Computed properties of Cs2AgSbI6 (P4/mmm)

The starting structure is that of CsPbBr3 (Pm-3m), with Br replaced by I and Pb replaced by equal parts of Ag and Sb in one ordered arrangement.

Structure relaxed by PBE in the program VASP. Relaxed separately: the machine-learned potential MACE-MPA-0.

Computing times, on virtual CPUs of a shared server
Method | k-points | One run
PBE (VASP) | 4×4×2 | 3.5 min on 1 CPU
r2SCAN (VASP) | 4×4×2 | 9 min on 2 CPUs
MACE-MPA-0 | n/a | under 1 s on 1 CPU
One run is the wall time to compute the 10-atom cell from scratch, at fixed geometry with those k-points, plus any analysis of its bands, orbitals and charges, which differs between methods.

A machine-learned potential finds that this structure, once disturbed, distorts and gains at least 16 meV per atom. The formation energy's elemental references include the I2 molecule.

{"space_group": "P4/mmm (No. 123)", "abc_angstrom": [6.054, 6.054, 12.431], "angles": [90, 90, 90], "sites": [["Ag", "1d", 0.5, 0.5, 0.5], ["Sb", "1c", 0.5, 0.5, 0], ["I", "2f", 0, 0.5, 0], ["I", "2h", 0.5, 0.5, 0.2429], ["I", "2e", 0, 0.5, 0.5], ["Cs", "2g", 0, 0, 0.2863]]}

Cs has 8 I at 4.03 to 4.31 Å; Ag has 6 I at 3.03 to 3.20 Å; Sb has 6 I at 3.02 to 3.03 Å.

At 0 K, PBE finds it unstable, with imaginary vibration at the zone centre (down to 46i cm⁻¹).

Property | Method and value
Formation energy (eV/atom) | PBE gives −0.906, MACE-MPA-0 gives −0.958
Volume per atom (Å³) | PBE gives 45.56, MACE-MPA-0 gives 45.82
Bulk modulus (GPa) | PBE gives 14, MACE-MPA-0 gives 15
Highest TO phonon at Γ (cm⁻¹) | PBE gives 114, MACE-MPA-0 gives 119

It has no band gap in PBE. Local-orbital PBE+D3 in the program SIESTA disagrees on the formation energy, giving −1.203 eV/atom.